Trigonal Mg4Cd3O7 from first principles

Mg4Cd3O7 was derived from Mg4Zn3O7 (R-3m; itself made from MgO by substitution) by replacing Zn by Cd.

The geometry is from PBE (420 eV cutoff) under symmetry constraints. Single-point runs followed with r2SCAN. Values from the machine-learned potential SevenNet-l3i5 follow a separate relaxation.

Computing times, on virtual CPUs of a shared Intel Xeon (Granite Rapids) server
Method | k-points | One run
PBE | 12×12×12 | 3.2 min on 2 CPUs
r2SCAN | 12×12×12 | 2.2 min on 2 CPUs
SevenNet-l3i5 | n/a | under 1 s on 1 CPU
One run is the wall time to compute the 14-atom cell from scratch, at fixed geometry with those k-points, plus any analysis of its bands, orbitals and charges, which differs between methods.

The crystal is trigonal (R-3m). Its primitive cell in POSCAR format:
Mg4Cd3O7
1.0
-3.1462 0 0
1.5731 -2.7247 0
1.5731 0.9082 18.457
O Mg Cd
7 4 3
Direct
0.7198 0.3599 0.0796
0.2802 0.6401 0.9204
0.8394 0.9197 0.7591
0.4206 0.2103 0.6309
0 0.5 0.5
0.5794 0.7897 0.3691
0.1606 0.0803 0.2409
0.1312 0.5656 0.6968
0.7104 0.8552 0.5655
0.2896 0.1448 0.4345
0.8688 0.4344 0.3032
0.4393 0.7197 0.159
0 0 0
0.5607 0.2803 0.841

Band gap (eV): PBE gives 0.75, r2SCAN gives 1.22
Formation energy (eV/atom): PBE gives −1.910, SevenNet-l3i5 gives −1.927
Volume per atom (Å³): PBE gives 11.30, SevenNet-l3i5 gives 11.30
Bulk modulus (GPa): SevenNet-l3i5 gives 147
Harmonic-mean electron mass (m_e): PBE gives 0.233, r2SCAN gives 0.289
Harmonic-mean hole mass (m_e): PBE gives 1.16, r2SCAN gives 1.22

In PBE the gap is direct; the valence edge is mainly O p; the conduction edge is mainly Cd s, O p and O s.

At 0 K, SevenNet-l3i5 finds no imaginary vibration in a supercell of 56 atoms.